Relaxed structures: CaAgF4

Films of CaAgF4 were cut with (001), (110) or (101) faces. Each has the bulk's composition, and bare surfaces. Indices refer to the conventional cell of the ordered crystal (I41/a). The in-plane lattice was held at the bulk's, and all atoms relaxed.

CaAgF4 (I41/a), relaxed in PBEsol (Quantum ESPRESSO):
{"group": "I4_1/a", "origin": 2, "cell": {"a": 5.692, "c": 10.125}, "sites": [["Ag", "4b", 0, 0.25, 0.625], ["Ca", "4a", 0, 0.25, 0.125], ["F", "16f", 0.156, 0.0695, 0.3202]]}

The (001) surface of CaAgF4 (I41/a), 10.1 Å film, relaxed in r2SCAN (VASP):
24
Lattice="5.7362 0 0 0 5.7362 0 0 0 21.6488" pbc="T T F"
F 1.724 1.857 6.547
F 4.013 3.879 6.547
Ag 0 2.868 6.951
Ca 2.868 0 7.241
F 4.828 1.067 7.403
F 0.908 4.669 7.403
F 1.969 0.995 9.08
F 3.767 4.741 9.08
Ca 0 0 9.563
Ag 2.868 2.868 9.772
F 4.732 1.963 10.083
F 1.004 3.773 10.083
F 1.004 0.905 11.565
F 4.732 4.831 11.565
Ag 2.868 0 11.877
Ca 0 2.868 12.086
F 3.767 1.873 12.568
F 1.969 3.863 12.568
F 0.908 1.801 14.246
F 4.828 3.935 14.246
Ca 2.868 2.868 14.408
Ag 0 0 14.698
F 4.013 1.011 15.102
F 1.724 4.725 15.102

The (001) surface of CaAgF4 (I41/a), 10.1 Å film, relaxed in PBEsol (Quantum ESPRESSO):
24
Lattice="5.6923 0 0 0 5.6923 0 0 0 21.6488" pbc="T T F"
F 1.708 1.822 6.478
F 3.984 3.87 6.478
Ag 0 2.846 6.874
Ca 2.846 0 7.223
F 4.782 1.064 7.368
F 0.911 4.628 7.368
F 1.936 0.993 9.032
F 3.757 4.699 9.032
Ca 0 0 9.556
Ag 2.846 2.846 9.783
F 4.693 1.932 10.106
F 0.999 3.76 10.106
F 0.999 0.914 11.543
F 4.693 4.778 11.543
Ag 2.846 0 11.866
Ca 0 2.846 12.093
F 3.757 1.853 12.617
F 1.936 3.839 12.617
F 0.911 1.782 14.281
F 4.782 3.91 14.281
Ca 2.846 2.846 14.426
Ag 0 0 14.775
F 3.984 1.024 15.17
F 1.708 4.668 15.17

The (110) surface of CaAgF4 (I41/a), 8.1 Å film, relaxed in r2SCAN (VASP):
24
Lattice="6.4346 0.0527 0 -1.3729 6.2867 0 0 0 20.3706" pbc="T T F"
F 2.266 1.369 6.057
F 4.96 0.235 7.3
Ag 3.484 2.537 7.254
F 5.682 2.895 7.282
Ca 0.617 1.087 7.478
F 0.261 5.663 8.399
F 3.832 4.133 8.56
F 1.563 2.874 8.684
Ag 2.771 5.774 8.962
Ca -0.387 3.831 9.359
F 3.442 1.312 9.473
F -0.185 1.431 9.748
F 2.029 4.882 10.623
F 4.837 5.054 10.897
Ca 2.231 2.482 11.012
Ag 5.508 0.591 11.409
F 0.281 3.439 11.687
F 4.447 2.232 11.811
F 1.583 0.65 11.972
Ca 1.227 5.226 12.893
F 2.597 3.471 13.089
Ag 4.795 3.829 13.117
F 3.319 6.131 13.07
F -0.421 4.944 14.314

The (110) surface of CaAgF4 (I41/a), 8.1 Å film, relaxed in PBEsol (Quantum ESPRESSO):
24
Lattice="6.4674 -0.0132 0 -1.4444 6.304 0 0 0 20.3706" pbc="T T F"
F 2.241 1.398 6.099
F 5.004 0.199 7.309
Ag 3.488 2.529 7.292
F 5.682 2.829 7.349
Ca 0.615 1.108 7.515
F 0.173 5.686 8.382
F 3.836 4.139 8.575
F 1.535 2.881 8.704
Ag 2.74 5.766 8.967
Ca -0.401 3.873 9.364
F 3.412 1.267 9.454
F -0.171 1.446 9.78
F 1.96 4.852 10.591
F 4.844 5.017 10.917
Ca 2.191 2.424 11.007
Ag 5.516 0.519 11.404
F 0.254 3.417 11.667
F 4.421 2.145 11.796
F 1.616 0.612 11.989
Ca 1.174 5.189 12.855
F 2.574 3.455 13.022
Ag 4.769 3.755 13.078
F 3.252 6.085 13.061
F -0.452 4.899 14.271

The (101) surface of CaAgF4 (I41/a), 9.9 Å film, relaxed in r2SCAN (VASP):
24
Lattice="5.7362 0 0 -2.8681 5.7602 0 0 0 22.6793" pbc="T T F"
F 0.758 3.05 6.576
F 3.237 4.156 7.003
Ag 2.44 2.399 7.372
F 1.631 0.598 7.777
F 4.247 1.966 8.119
Ca -0.467 4.149 8.18
F 0.822 2.713 9.378
Ca -0.08 0.671 9.54
F 0.879 5.329 9.465
F -2.017 4.374 9.819
Ag 2.556 2.871 10.898
F 4.366 1.451 11.317
F 1.37 0.924 11.362
Ag 0.312 5.264 11.782
F -0.852 3.761 12.86
Ca 0.08 1.704 13.139
F 1.989 2.806 13.215
F 2.046 5.422 13.301
Ca 3.335 3.986 14.5
F 1.49 0.409 14.56
F 4.105 1.777 14.903
Ag 0.428 5.736 15.307
F -0.369 3.979 15.676
F 2.11 5.085 16.103

The (101) surface of CaAgF4 (I41/a), 9.9 Å film, relaxed in PBEsol (Quantum ESPRESSO):
24
Lattice="5.6923 0 0 -2.8462 5.8074 0 0 0 22.6793" pbc="T T F"
F 0.722 3.039 6.639
F 3.213 4.135 7.053
Ag 2.408 2.374 7.42
F 1.606 0.562 7.829
F 4.211 1.953 8.177
Ca -0.475 4.146 8.234
F 0.762 2.696 9.429
F 0.894 5.314 9.482
Ca -0.087 0.645 9.565
F -2.01 4.411 9.868
Ag 2.52 2.88 10.874
F 4.308 1.447 11.311
F 1.385 0.947 11.368
Ag 0.326 5.322 11.806
F -0.836 3.791 12.811
Ca 0.087 1.75 13.114
F 1.953 2.888 13.197
F 2.084 5.506 13.25
Ca 3.321 4.056 14.445
F 1.481 0.442 14.502
F 4.086 1.832 14.85
Ag 3.284 0.021 15.259
F -0.367 4.067 15.626
F 2.124 5.163 16.04
